Computed properties of Nb4Te7S (P3m1)

Nb4Te7S was modelled from NbTe2 (P-3m1) by replacing 12.5% of the Te by S in an ordered pattern.

We optimised the atoms and lattice with plane-wave r2SCAN+D3(BJ) in VASP, keeping the symmetry. For comparison we relaxed it with rev-vdW-DF2 (VASP).

Computing times, on virtual CPUs of a shared Intel Xeon server
Method | k-points | One run
r2SCAN+D3(BJ) (VASP) | 5×5×5 | not given
r2SCAN+D3(BJ) (GPAW) | 5×5×5 | 9.4 min on 8 CPUs
rev-vdW-DF2 (VASP) | 5×5×5 | not given
LAK (VASP) | 5×5×5 | not given
One run is the wall time to compute the 12-atom cell from scratch, at fixed geometry with those k-points, plus any analysis of its bands, orbitals and charges, which differs between methods.

The formation energy's elemental references include the S8 molecule. The density of states is a broadened average over interpolated bands, and can be 20% or more from the value at the Fermi level itself.

The crystal is trigonal (P3m1). Its primitive cell in extended XYZ format, in Å:
12
Lattice="0 0 6.4762 7.3668 0 0 3.6834 6.3798 0" pbc="T T T"
Nb 7.367 0.401 0.051
Nb 8.861 2.989 0.051
Nb 3.683 0 0.001
Nb 5.873 2.989 0.051
S 7.367 2.127 1.783
Te 9.258 5.288 1.703
Te 3.683 2.184 1.703
Te 5.475 5.288 1.703
Te 1.863 1.051 4.591
Te 3.683 4.253 5.087
Te 5.504 1.051 4.591
Te 7.367 4.278 4.591

Formation energy (eV/atom): r2SCAN+D3(BJ) gives −0.581, rev-vdW-DF2 gives −0.513
Volume per atom (Å³): r2SCAN+D3(BJ) gives 25.36, rev-vdW-DF2 gives 25.24
Density of states within 0.4 eV of E_F (states/eV per atom): r2SCAN+D3(BJ) gives 0.70, rev-vdW-DF2 gives 0.73

It has no band gap in r2SCAN+D3(BJ), and the states at the Fermi level are mainly Nb d and Te p.

Its r2SCAN+D3(BJ) energy of mixing from NbTe2 and NbS2 in the P-3m1 structure is +15 meV/atom.